Relaxed structures: Mg3YCu8

In Mg3YCu8, one Cu atom in 24 (site 1 of 4) was replaced by Mn, Ni or Ag. All runs used one cell of 36 atoms, in which the atoms and the lattice relaxed.

Mn substituting for Cu (site 1 of 4) in Mg3YCu8 (Cm), 1 in 24, spin-polarized, relaxed in r2SCAN:
36
Lattice="7.4938 -4.3266 0.007 7.488 4.3164 0.0035 -2.4923 1.4389 8.258" pbc="T T T"
Cu 4.999 -2.881 0.56
Mn 2.498 1.438 0.576
Cu 7.489 1.431 0.56
Mg 2.496 -1.435 1.251
Mg 7.499 -1.449 1.261
Mg 4.984 2.876 1.251
Cu 5.006 -1.455 2.639
Cu 6.257 0.712 2.639
Cu 8.737 0.726 2.641
Cu 11.243 0.728 2.636
Cu 13.722 0.707 2.645
Cu 7.479 2.862 2.632
Cu 9.99 -1.435 2.663
Cu 1.238 0.712 2.656
Cu 3.755 0.712 2.652
Mg 2.502 -1.443 4.209
Mg 7.498 -1.449 4.227
Mg 4.995 2.874 4.209
Cu 5.008 -0.012 4.666
Cu 9.998 0.015 4.67
Cu 7.474 4.297 4.667
Mg 5.004 -2.885 5.082
Mg 2.496 1.439 5.074
Mg 7.495 1.429 5.082
Cu 1.258 -0.722 6.667
Cu 3.751 -0.729 6.67
Cu 6.24 -0.723 6.701
Cu 8.759 -0.721 6.696
Cu 0.004 1.421 6.689
Cu 5.001 1.435 6.67
Cu 9.988 1.438 6.689
Cu 3.748 3.591 6.667
Cu 6.236 3.594 6.685
Y 2.547 1.41 8.252
Y 12.441 1.403 8.254
Y 7.494 1.487 8.251

Mn substituting for Cu (site 1 of 4) in Mg3YCu8 (Cm), 1 in 24, spin-polarized, relaxed in PBEsol:
36
Lattice="7.4505 -4.3015 0.0092 7.4453 4.2925 0.0046 -2.476 1.4295 8.1783" pbc="T T T"
Y 4.984 -0.014 0.011
Cu 4.969 -2.865 0.555
Mn 2.484 1.43 0.559
Cu 7.446 1.425 0.555
Mg 2.481 -1.426 1.203
Mg 7.457 -1.441 1.215
Mg 4.955 2.86 1.203
Cu 4.977 -1.446 2.615
Cu 9.932 -1.434 2.617
Cu 1.238 0.713 2.608
Cu 3.73 0.71 2.607
Cu 6.221 0.708 2.615
Cu 8.687 0.719 2.617
Cu 11.18 0.721 2.614
Cu 13.646 0.706 2.621
Cu 7.44 2.847 2.609
Mg 2.488 -1.436 4.159
Mg 7.456 -1.441 4.184
Mg 4.968 2.859 4.159
Cu 4.978 -0.01 4.625
Cu 9.938 0.004 4.629
Cu 7.44 4.281 4.624
Mg 4.975 -2.869 5.048
Mg 2.484 1.43 5.033
Mg 7.453 1.422 5.048
Cu 3.727 -0.72 6.62
Cu 0.007 1.416 6.644
Cu 4.967 1.428 6.62
Cu 9.938 1.428 6.638
Cu 3.731 3.576 6.619
Cu 6.207 3.569 6.633
Cu 8.693 3.569 6.623
Cu 6.206 -0.719 6.66
Cu 8.708 -0.72 6.653
Y 7.452 1.446 8.186
Y 12.399 1.411 8.19

Ni substituting for Cu (site 1 of 4) in Mg3YCu8 (Cm), 1 in 24, relaxed in r2SCAN:
36
Lattice="7.4525 -4.3027 0.0008 7.4487 4.2961 0.0004 -2.4835 1.4338 8.229" pbc="T T T"
Y 0.034 0.021 0.012
Y 4.93 0.019 0.015
Y 9.933 -0.045 0.012
Ni 2.482 1.432 0.538
Cu 7.452 1.431 0.555
Cu 12.417 1.425 0.555
Mg 7.448 -1.434 1.226
Mg 4.968 2.868 1.226
Mg 9.93 2.858 1.227
Cu 6.206 -3.58 2.629
Cu 9.935 -1.451 2.609
Cu 4.968 -1.444 2.627
Cu 1.253 0.723 2.609
Cu 3.714 0.721 2.61
Cu 6.216 0.718 2.627
Cu 8.685 0.714 2.629
Cu 11.182 0.713 2.63
Cu 7.451 2.856 2.629
Mg 7.451 -1.436 4.19
Mg 4.969 2.866 4.186
Mg 9.933 2.858 4.186
Cu 0.008 0.007 4.642
Cu 4.963 0 4.642
Cu 9.932 -0.015 4.643
Mg 2.487 1.43 5.063
Mg 7.451 1.432 5.068
Mg 12.416 1.425 5.069
Cu 3.721 -0.711 6.666
Cu 6.21 -0.72 6.662
Cu 8.692 -0.721 6.666
Cu 0 1.433 6.665
Cu 4.958 1.431 6.666
Cu 9.941 1.427 6.663
Cu 3.728 3.588 6.665
Cu 6.212 3.574 6.663
Cu 8.687 3.572 6.666

Ni substituting for Cu (site 1 of 4) in Mg3YCu8 (Cm), 1 in 24, relaxed in PBEsol:
36
Lattice="7.4214 -4.2847 0.0029 7.4181 4.279 0.0014 -2.4714 1.4269 8.1674" pbc="T T T"
Y 0.032 0.02 0.012
Y 4.911 0.018 0.017
Y 9.892 -0.042 0.015
Ni 2.472 1.427 0.534
Cu 7.421 1.425 0.551
Cu 12.366 1.42 0.552
Mg 7.418 -1.429 1.196
Mg 9.89 2.848 1.196
Mg 4.947 2.856 1.194
Cu 6.181 -3.566 2.607
Cu 4.947 -1.437 2.605
Cu 9.894 -1.444 2.59
Cu 1.247 0.719 2.587
Cu 3.7 0.717 2.589
Cu 6.189 0.715 2.605
Cu 8.651 0.711 2.607
Cu 11.136 0.71 2.609
Cu 7.421 2.845 2.607
Mg 7.421 -1.431 4.157
Mg 9.893 2.847 4.154
Mg 4.949 2.854 4.152
Cu 0.009 0.006 4.61
Cu 4.944 0 4.611
Cu 9.892 -0.015 4.613
Mg 2.477 1.424 5.035
Mg 7.421 1.426 5.04
Mg 12.366 1.42 5.042
Cu 3.708 -0.71 6.626
Cu 6.185 -0.717 6.623
Cu 8.658 -0.718 6.627
Cu 0.001 1.426 6.624
Cu 4.94 1.424 6.626
Cu 9.901 1.421 6.624
Cu 3.713 3.572 6.625
Cu 6.188 3.56 6.623
Cu 8.653 3.558 6.626

Ag substituting for Cu (site 1 of 4) in Mg3YCu8 (Cm), 1 in 24, relaxed in r2SCAN:
36
Lattice="7.4772 -4.317 0.0027 7.472 4.308 0.0014 -2.4902 1.4377 8.3275" pbc="T T T"
Cu 4.988 -2.877 0.562
Ag 2.491 1.436 0.558
Cu 7.475 1.43 0.562
Mg 7.468 -1.438 1.282
Mg 4.987 2.879 1.29
Mg 9.961 2.86 1.292
Cu 11.219 0.723 2.649
Cu 7.467 2.858 2.648
Cu 4.987 -1.447 2.653
Cu 9.968 -1.431 2.736
Cu 1.235 0.711 2.734
Cu 3.742 0.713 2.731
Cu 6.236 0.716 2.653
Cu 8.716 0.72 2.653
Cu 13.696 0.711 2.654
Mg 7.478 -1.443 4.231
Mg 2.494 -1.437 4.254
Mg 4.981 2.87 4.254
Cu 4.988 -0.006 4.697
Cu 9.991 0.036 4.698
Cu 7.448 4.265 4.697
Mg 4.991 -2.877 5.121
Mg 2.491 1.436 5.142
Mg 7.476 1.427 5.121
Cu 1.25 -0.717 6.731
Cu 3.744 -0.723 6.738
Cu 6.227 -0.721 6.666
Cu 8.734 -0.718 6.663
Cu 0.001 1.423 6.66
Cu 4.987 1.43 6.738
Cu 9.964 1.434 6.744
Cu 3.735 3.587 6.731
Cu 6.224 3.59 6.742
Y 2.526 1.416 8.32
Y 12.423 1.406 8.315
Y 7.477 1.475 8.313

Ag substituting for Cu (site 1 of 4) in Mg3YCu8 (Cm), 1 in 24, relaxed in PBEsol:
36
Lattice="7.4457 -4.2988 0.0049 7.4415 4.2916 0.0025 -2.4778 1.4306 8.2586" pbc="T T T"
Cu 4.966 -2.865 0.557
Ag 2.481 1.43 0.555
Cu 7.444 1.426 0.557
Mg 7.439 -1.432 1.243
Mg 4.965 2.867 1.25
Mg 9.92 2.852 1.252
Cu 4.968 -1.441 2.629
Cu 6.211 0.712 2.629
Cu 8.682 0.718 2.629
Cu 11.172 0.722 2.626
Cu 13.64 0.708 2.632
Cu 7.436 2.848 2.624
Cu 9.927 -1.424 2.712
Cu 1.23 0.708 2.707
Cu 3.728 0.71 2.705
Mg 2.485 -1.432 4.215
Mg 7.448 -1.437 4.195
Mg 4.961 2.858 4.215
Cu 4.969 -0.006 4.663
Cu 9.95 0.036 4.665
Cu 7.419 4.249 4.663
Mg 4.971 -2.866 5.089
Mg 2.482 1.43 5.109
Mg 7.446 1.422 5.089
Cu 6.202 -0.718 6.625
Cu 8.7 -0.715 6.623
Cu 0.003 1.416 6.618
Cu 1.245 -0.715 6.688
Cu 3.729 -0.72 6.694
Cu 4.967 1.424 6.694
Cu 9.925 1.428 6.7
Cu 3.721 3.573 6.688
Cu 6.201 3.575 6.698
Y 7.448 1.465 8.249
Y 2.515 1.411 8.255
Y 12.376 1.403 8.251
